Relaxed structures: Hf2SnS3Se3

One point defect at a time was put into Hf2SnS3Se3: Se-on-S antisite (site 1 of 3); S vacancy (site 2 of 3). The perfect cell has 63 atoms. Its lattice was held, and the atoms relaxed.

A neutral Se-on-S antisite (site 1 of 3) in Hf2SnS3Se3 (P3m1), 63-atom cell, relaxed in r2SCAN+D3(BJ):
{"group": "P3", "cell": {"a": 9.795, "c": 18.176}, "sites": [["Hf", "1a", 0, 0, 0.3306], ["Hf", "1a", 0, 0, 0.6754], ["Hf", "3d", 0.1427, 0.7137, 0.6754], ["Hf", "3d", 0.1429, 0.7143, 0.3306], ["Hf", "3d", 0.426, 0.1407, 0.6748], ["Hf", "3d", 0.4286, 0.1429, 0.3305], ["S", "1b", "1/3", "2/3", 0.9183], ["S", "1c", "2/3", "1/3", 0.0771], ["S", "3d", 0.0476, 0.2382, 0.918], ["S", "3d", 0.0951, 0.476, 0.0775], ["S", "3d", 0.0963, 0.4763, 0.7513], ["S", "3d", 0.2372, 0.1903, 0.7512], ["S", "3d", 0.2379, 0.1901, 0.0773], ["S", "3d", 0.4755, 0.3812, 0.9183], ["Se", "1b", "1/3", "2/3", 0.2438], ["Se", "1b", "1/3", "2/3", 0.5872], ["Se", "1c", "2/3", "1/3", 0.4173], ["Se", "1c", "2/3", "1/3", 0.7607], ["Se", "3d", 0.0476, 0.2381, 0.2438], ["Se", "3d", 0.0489, 0.2383, 0.587], ["Se", "3d", 0.0952, 0.4762, 0.4173], ["Se", "3d", 0.2382, 0.1905, 0.4173], ["Se", "3d", 0.4762, 0.3809, 0.2437], ["Se", "3d", 0.477, 0.3809, 0.5876], ["Sn", "1a", 0, 0, 0.9975], ["Sn", "3d", 0.1431, 0.7145, 0.998], ["Sn", "3d", 0.4283, 0.1427, 0.9977]]}

A neutral Se-on-S antisite (site 1 of 3) in Hf2SnS3Se3 (P3m1), 63-atom cell, relaxed in rVV10:
{"group": "P3", "cell": {"a": 9.936, "c": 18.073}, "sites": [["Hf", "1a", 0, 0, 0.3302], ["Hf", "1a", 0, 0, 0.6764], ["Hf", "3d", 0.1427, 0.7137, 0.6764], ["Hf", "3d", 0.1429, 0.7143, 0.3301], ["Hf", "3d", 0.4257, 0.1406, 0.6754], ["Hf", "3d", 0.4286, 0.1428, 0.33], ["S", "1b", "1/3", "2/3", 0.9158], ["S", "1c", "2/3", "1/3", 0.0796], ["S", "3d", 0.0476, 0.2382, 0.9154], ["S", "3d", 0.0951, 0.4758, 0.0802], ["S", "3d", 0.0962, 0.4763, 0.753], ["S", "3d", 0.2373, 0.1903, 0.7529], ["S", "3d", 0.2378, 0.19, 0.08], ["S", "3d", 0.4752, 0.3813, 0.9158], ["Se", "1b", "1/3", "2/3", 0.2413], ["Se", "1b", "1/3", "2/3", 0.5859], ["Se", "1c", "2/3", "1/3", 0.4187], ["Se", "1c", "2/3", "1/3", 0.7631], ["Se", "3d", 0.0477, 0.238, 0.2413], ["Se", "3d", 0.0491, 0.2382, 0.5857], ["Se", "3d", 0.0952, 0.4762, 0.4188], ["Se", "3d", 0.2382, 0.1905, 0.4188], ["Se", "3d", 0.4762, 0.3809, 0.2412], ["Se", "3d", 0.4771, 0.3809, 0.5863], ["Sn", "1a", 0, 0, 0.9974], ["Sn", "3d", 0.1432, 0.7146, 0.9981], ["Sn", "3d", 0.4282, 0.1427, 0.9977]]}

A neutral Se-on-S antisite (site 1 of 3) in Hf2SnS3Se3 (P3m1), 63-atom cell, relaxed in r2SCAN+rVV10:
{"group": "P3", "cell": {"a": 9.798, "c": 18.183}, "sites": [["Hf", "1a", 0, 0, 0.3308], ["Hf", "1a", 0, 0, 0.6752], ["Hf", "3d", 0.1427, 0.7137, 0.6752], ["Hf", "3d", 0.1429, 0.7143, 0.3307], ["Hf", "3d", 0.426, 0.1407, 0.6746], ["Hf", "3d", 0.4286, 0.1428, 0.3307], ["S", "1b", "1/3", "2/3", 0.9182], ["S", "1c", "2/3", "1/3", 0.0773], ["S", "3d", 0.0476, 0.2382, 0.9179], ["S", "3d", 0.0951, 0.476, 0.0777], ["S", "3d", 0.0962, 0.4763, 0.7511], ["S", "3d", 0.2372, 0.1903, 0.751], ["S", "3d", 0.2379, 0.1901, 0.0775], ["S", "3d", 0.4755, 0.3812, 0.9182], ["Se", "1b", "1/3", "2/3", 0.2439], ["Se", "1b", "1/3", "2/3", 0.5869], ["Se", "1c", "2/3", "1/3", 0.4175], ["Se", "1c", "2/3", "1/3", 0.7605], ["Se", "3d", 0.0476, 0.2381, 0.2439], ["Se", "3d", 0.0489, 0.2383, 0.5867], ["Se", "3d", 0.0952, 0.4762, 0.4175], ["Se", "3d", 0.2382, 0.1905, 0.4176], ["Se", "3d", 0.4762, 0.3809, 0.2438], ["Se", "3d", 0.477, 0.3809, 0.5874], ["Sn", "1a", 0, 0, 0.9975], ["Sn", "3d", 0.1431, 0.7145, 0.998], ["Sn", "3d", 0.4283, 0.1427, 0.9977]]}

A neutral S vacancy (site 2 of 3) in Hf2SnS3Se3 (P3m1), 63-atom cell, relaxed in r2SCAN+D3(BJ):
62
Lattice="-9.2555 -3.2062 0 1.8511 9.6186 0 0 0 -18.1757" pbc="T T T"
Sn -7.338 -0.008 -18.079
Sn -1.9 3.137 -18.116
Sn -5.541 3.197 -18.08
Sn -3.653 6.414 -18.117
Sn -3.549 -0.089 -17.581
S -5.693 5.397 -16.77
S -0.032 2.087 -16.724
S -7.516 2.195 -16.721
S -1.78 5.359 -16.711
S -5.774 -1.21 -16.535
S -3.729 2.409 -16.516
S -5.599 1.092 -13.671
S -1.894 1.089 -13.674
S -7.45 4.303 -13.674
S -3.746 4.314 -13.657
S -0.041 4.294 -13.669
S -1.894 7.507 -13.674
S -7.453 -2.118 -13.647
Hf -7.45 0.021 -12.284
Hf -3.746 0.025 -12.291
Hf -0.045 0.024 -12.28
Hf -5.597 3.233 -12.292
Hf -1.896 3.234 -12.292
Hf -3.748 6.44 -12.277
Hf -0.042 6.435 -12.293
Se -5.592 -1.04 -10.684
Se -7.446 2.164 -10.692
Se -3.744 2.161 -10.695
Se -0.049 2.163 -10.685
Se -5.599 5.363 -10.683
Se -1.888 5.368 -10.689
Se -0.047 8.57 -10.688
Se -7.38 -2.15 -7.598
Se -5.532 1.06 -7.597
Se -1.832 1.059 -7.602
Se -7.383 4.257 -7.596
Se -3.683 4.264 -7.595
Se 0.023 4.265 -7.595
Se -1.829 7.468 -7.594
Hf -7.382 -0.014 -6.02
Hf -3.679 -0.01 -6.021
Hf -5.529 3.193 -6.015
Hf -1.83 3.195 -6.02
Hf -7.385 6.398 -6.03
Hf -3.679 6.402 -6.016
Hf 0.022 6.4 -6.014
Se 0.022 2.119 -4.453
Se -5.525 -1.076 -4.443
Se -7.379 2.123 -4.434
Se -3.678 2.124 -4.436
Se -5.535 5.333 -4.441
Se -1.83 5.329 -4.441
Se 0.022 8.541 -4.444
S -7.243 -2.078 -1.52
S 0.051 4.107 -1.487
S -1.818 1.056 -1.405
S -7.456 4.283 -1.393
S -3.71 4.27 -1.385
S -1.833 7.434 -1.385
S -5.362 0.978 -1.151
Sn -9.092 -3.05 -0.246
Sn -0.048 6.191 -0.225

A neutral S vacancy (site 2 of 3) in Hf2SnS3Se3 (P3m1), 63-atom cell, relaxed in rVV10:
62
Lattice="-9.389 -3.2524 0 1.8778 9.7573 0 0 0 -18.0728" pbc="T T T"
Sn -7.443 -0.004 -17.974
Sn -5.619 3.24 -17.983
Sn -1.926 3.182 -18.012
Sn -3.702 6.509 -18.017
Sn -3.605 -0.087 -17.448
S -0.035 2.114 -16.589
S -7.626 2.235 -16.584
S -1.802 5.449 -16.575
S -5.788 5.468 -16.636
S -5.869 -1.232 -16.389
S -3.783 2.458 -16.373
S -7.565 -2.149 -13.592
S -5.684 1.109 -13.623
S -1.924 1.105 -13.628
S -7.561 4.366 -13.628
S -3.803 4.381 -13.602
S -0.045 4.355 -13.62
S -1.925 7.616 -13.628
Hf -7.563 0.022 -12.227
Hf -3.804 0.028 -12.238
Hf -0.051 0.025 -12.224
Hf -5.683 3.283 -12.235
Hf -1.928 3.283 -12.235
Hf -3.807 6.536 -12.217
Hf -0.046 6.529 -12.242
Se -5.673 -1.052 -10.596
Se -7.556 2.196 -10.606
Se -3.8 2.192 -10.609
Se -0.054 2.194 -10.598
Se -5.684 5.44 -10.595
Se -1.916 5.448 -10.602
Se -0.052 8.692 -10.603
Se -7.481 -2.183 -7.582
Se -5.608 1.073 -7.579
Se -1.856 1.072 -7.587
Se -7.485 4.315 -7.579
Se -3.733 4.322 -7.577
Se 0.028 4.324 -7.578
Se -1.851 7.573 -7.577
Hf -7.484 -0.017 -5.976
Hf -3.727 -0.013 -5.979
Hf -5.604 3.235 -5.969
Hf -1.852 3.238 -5.977
Hf -7.488 6.486 -5.99
Hf -3.727 6.491 -5.973
Hf 0.027 6.488 -5.97
Se -5.599 -1.094 -4.373
Se 0.026 2.146 -4.388
Se -7.48 2.15 -4.363
Se -3.725 2.152 -4.363
Se -5.612 5.407 -4.371
Se -1.853 5.404 -4.372
Se 0.025 8.662 -4.375
S -7.353 -2.108 -1.559
S 0.051 4.173 -1.528
S -7.55 4.335 -1.457
S -1.857 1.06 -1.434
S -3.757 4.333 -1.426
S -1.857 7.563 -1.415
S -5.436 0.988 -1.187
Sn -9.226 -3.105 -0.262
Sn -0.042 6.289 -0.242

A neutral S vacancy (site 2 of 3) in Hf2SnS3Se3 (P3m1), 63-atom cell, relaxed in r2SCAN+rVV10:
62
Lattice="-9.2578 -3.207 0 1.8516 9.621 0 0 0 -18.1831" pbc="T T T"
Sn -7.338 -0.01 -18.088
Sn -1.898 3.137 -18.125
Sn -5.54 3.195 -18.089
Sn -3.652 6.414 -18.125
Sn -3.545 -0.092 -17.587
S -5.693 5.396 -16.775
S -0.03 2.086 -16.73
S -7.515 2.195 -16.726
S -1.779 5.359 -16.716
S -5.772 -1.211 -16.54
S -3.728 2.407 -16.521
S -7.455 -2.119 -13.651
S -5.6 1.092 -13.675
S -1.894 1.089 -13.677
S -7.452 4.304 -13.677
S -3.747 4.315 -13.66
S -0.041 4.295 -13.672
S -1.894 7.508 -13.677
Hf -7.452 0.021 -12.286
Hf -3.747 0.026 -12.292
Hf -0.045 0.024 -12.281
Hf -5.599 3.234 -12.293
Hf -1.897 3.235 -12.294
Hf -3.749 6.442 -12.279
Hf -0.042 6.436 -12.294
Se -5.593 -1.04 -10.684
Se -7.447 2.164 -10.692
Se -3.745 2.162 -10.695
Se -0.049 2.164 -10.685
Se -5.6 5.364 -10.683
Se -1.889 5.369 -10.689
Se -0.047 8.572 -10.688
Se -7.384 -2.149 -7.605
Se -5.536 1.062 -7.603
Se -1.835 1.061 -7.609
Se -7.387 4.26 -7.603
Se -3.686 4.267 -7.601
Se 0.021 4.268 -7.602
Se -1.832 7.471 -7.6
Hf -7.386 -0.012 -6.025
Hf -3.682 -0.009 -6.027
Hf -5.532 3.195 -6.02
Hf -1.832 3.197 -6.025
Hf -7.389 6.401 -6.034
Hf -3.682 6.405 -6.021
Hf 0.02 6.403 -6.019
Se 0.02 2.121 -4.457
Se -5.529 -1.075 -4.447
Se -7.383 2.125 -4.437
Se -3.681 2.126 -4.44
Se -5.539 5.335 -4.444
Se -1.833 5.332 -4.444
Se 0.019 8.544 -4.447
S -7.243 -2.08 -1.523
S 0.054 4.107 -1.49
S -1.818 1.055 -1.409
S -7.454 4.281 -1.399
S -3.708 4.269 -1.389
S -1.832 7.436 -1.388
S -5.359 0.976 -1.154
Sn -9.093 -3.054 -0.247
Sn -0.045 6.192 -0.226
